Relaxed structures: Ga2SeS

One point defect at a time was put into Ga2SeS: Se vacancy (site 1 of 2); S-on-Se antisite (site 1 of 2); Ga-on-Se antisite (site 2 of 2). The perfect cell has 32 atoms. Its lattice was held, and the atoms relaxed.

A neutral Se vacancy (site 1 of 2) in Ga2SeS (P3m1), 32-atom cell, relaxed in PBE+D3(BJ) (GPAW):
{"group": "P3m1", "cell": {"a": 7.388, "c": 15.623}, "sites": [["Ga", "1a", 0, 0, 0.4183], ["Ga", "1a", 0, 0, 0.5754], ["Ga", "1c", "2/3", "1/3", 0.0793], ["Ga", "1c", "2/3", "1/3", 0.9228], ["Ga", "3d", 0.1482, 0.2964, 0.0793], ["Ga", "3d", 0.163, 0.3261, 0.9202], ["Ga", "3d", 0.5004, 0.0008, 0.4171], ["Ga", "3d", 0.5004, 0.0008, 0.5743], ["S", "1a", 0, 0, 0.8463], ["S", "1b", "1/3", "2/3", 0.3501], ["S", "3d", 0.0003, 0.5001, 0.8549], ["S", "3d", 0.3319, 0.166, 0.349], ["Se", "1b", "1/3", "2/3", 0.6521], ["Se", "3d", 0.004, 0.502, 0.1528], ["Se", "3d", 0.3341, 0.167, 0.6531]]}

A neutral S-on-Se antisite (site 1 of 2) in Ga2SeS (P3m1), 32-atom cell, relaxed in PBE+D3(BJ) (GPAW):
{"group": "P3m1", "cell": {"a": 7.388, "c": 15.623}, "sites": [["Ga", "1a", 0, 0, 0.4187], ["Ga", "1a", 0, 0, 0.5758], ["Ga", "1c", "2/3", "1/3", 0.0764], ["Ga", "1c", "2/3", "1/3", 0.9195], ["Ga", "3d", 0.1647, 0.3294, 0.077], ["Ga", "3d", 0.1663, 0.3325, 0.9198], ["Ga", "3d", 0.5002, 0.0003, 0.5758], ["Ga", "3d", 0.5003, 0.0005, 0.4188], ["S", "1a", 0, 0, 0.1452], ["S", "1a", 0, 0, 0.8512], ["S", "1b", "1/3", "2/3", 0.3513], ["S", "3d", 0.0004, 0.5002, 0.852], ["S", "3d", 0.3331, 0.1665, 0.3507], ["Se", "1b", "1/3", "2/3", 0.6538], ["Se", "3d", 0.3333, 0.1666, 0.6541], ["Se", "3d", 0.5001, 0.0003, 0.1547]]}

A neutral Ga-on-Se antisite (site 2 of 2) in Ga2SeS (P3m1), 32-atom cell, relaxed in PBE+D3(BJ) (GPAW):
{"group": "P3m1", "cell": {"a": 7.388, "c": 15.623}, "sites": [["Ga", "1a", 0, 0, 0.6313], ["Ga", "1b", "1/3", "2/3", 0.0729], ["Ga", "1b", "1/3", "2/3", 0.9147], ["Ga", "1c", "2/3", "1/3", 0.4208], ["Ga", "1c", "2/3", "1/3", 0.579], ["Ga", "3d", 0.1709, 0.3418, 0.4212], ["Ga", "3d", 0.1772, 0.3544, 0.579], ["Ga", "3d", 0.3331, 0.1666, 0.0749], ["Ga", "3d", 0.3332, 0.1666, 0.918], ["S", "1a", 0, 0, 0.3587], ["S", "1c", "2/3", "1/3", 0.8504], ["S", "3d", 0.1649, 0.3298, 0.8483], ["S", "3d", 0.5014, 0.0029, 0.3506], ["Se", "1c", "2/3", "1/3", 0.1527], ["Se", "3d", 0.1673, 0.3346, 0.1523], ["Se", "3d", 0.5015, 0.003, 0.6604]]}
